Relaxed structures: Ga3B2SbN3As3

Hydrostatic pressure was applied to Ga3B2SbN3As3. The atoms and the lattice relaxed at each pressure.

Ga3B2SbN3As3 (P31m), unstable to distortion according to a learned potential, relaxed in LAK (VASP):
{"group": "P31m", "cell": {"a": 6.165, "c": 5.662}, "sites": [["As", "3c", 0, 0.4261, 0.8942], ["B", "2b", "1/3", "2/3", 0.0683], ["Ga", "3c", 0, 0.3442, 0.4536], ["N", "1a", 0, 0, 0.3929], ["N", "2b", "1/3", "2/3", 0.3389], ["Sb", "1a", 0, 0, 0.9992]]}

Ga3B2SbN3As3 (P31m), at 1.5 GPa, relaxed in r2SCAN (VASP):
{"group": "P31m", "cell": {"a": 6.043, "c": 5.579}, "sites": [["As", "3c", 0, 0.568, 0.1088], ["B", "2b", "1/3", "2/3", 0.9299], ["Ga", "3c", 0, 0.6579, 0.545], ["N", "1a", 0, 0, 0.6023], ["N", "2b", "1/3", "2/3", 0.6575], ["Sb", "1a", 0, 0, 0.0114]]}

Ga3B2SbN3As3 (P31m), at 1.5 GPa, relaxed in PBEsol (VASP):
{"group": "P31m", "cell": {"a": 6.003, "c": 5.569}, "sites": [["As", "3c", 0, 0.4404, 0.8908], ["B", "2b", "1/3", "2/3", 0.0747], ["Ga", "3c", 0, 0.3392, 0.455], ["N", "1a", 0, 0, 0.3967], ["N", "2b", "1/3", "2/3", 0.3461], ["Sb", "1a", 0, 0, 0.9746]]}

Ga3B2SbN3As3 (P31m), at 3 GPa, relaxed in r2SCAN (VASP):
{"group": "P31m", "cell": {"a": 6.015, "c": 5.557}, "sites": [["As", "3c", 0, 0.5665, 0.1093], ["B", "2b", "1/3", "2/3", 0.9297], ["Ga", "3c", 0, 0.6584, 0.5446], ["N", "1a", 0, 0, 0.6012], ["N", "2b", "1/3", "2/3", 0.6566], ["Sb", "1a", 0, 0, 0.0145]]}

Ga3B2SbN3As3 (P31m), at 3 GPa, relaxed in PBEsol (VASP):
{"group": "P31m", "cell": {"a": 5.974, "c": 5.547}, "sites": [["As", "3c", 0, 0.5572, 0.1097], ["B", "2b", "1/3", "2/3", 0.9247], ["Ga", "3c", 0, 0.6615, 0.5446], ["N", "1a", 0, 0, 0.6027], ["N", "2b", "1/3", "2/3", 0.6525], ["Sb", "1a", 0, 0, 0.0299]]}

Ga3B2SbN3As3 (P31m), at 4.5 GPa, relaxed in r2SCAN (VASP):
{"group": "P31m", "cell": {"a": 5.988, "c": 5.538}, "sites": [["As", "3c", 0, 0.565, 0.1098], ["B", "2b", "1/3", "2/3", 0.9293], ["Ga", "3c", 0, 0.6589, 0.5442], ["N", "1a", 0, 0, 0.6], ["N", "2b", "1/3", "2/3", 0.6556], ["Sb", "1a", 0, 0, 0.0179]]}

Ga3B2SbN3As3 (P31m), at 4.5 GPa, relaxed in PBEsol (VASP):
{"group": "P31m", "cell": {"a": 5.948, "c": 5.525}, "sites": [["As", "3c", 0, 0.4448, 0.89], ["B", "2b", "1/3", "2/3", 0.076], ["Ga", "3c", 0, 0.338, 0.4558], ["N", "1a", 0, 0, 0.397], ["N", "2b", "1/3", "2/3", 0.3487], ["Sb", "1a", 0, 0, 0.9664]]}

Ga3B2SbN3As3 (P31m), at 4.5 GPa, relaxed in LAK (VASP):
{"group": "P31m", "cell": {"a": 6.063, "c": 5.6}, "sites": [["As", "3c", 0, 0.4309, 0.8918], ["B", "2b", "1/3", "2/3", 0.069], ["Ga", "3c", 0, 0.3413, 0.4553], ["N", "1a", 0, 0, 0.3971], ["N", "2b", "1/3", "2/3", 0.3416], ["Sb", "1a", 0, 0, 0.9904]]}
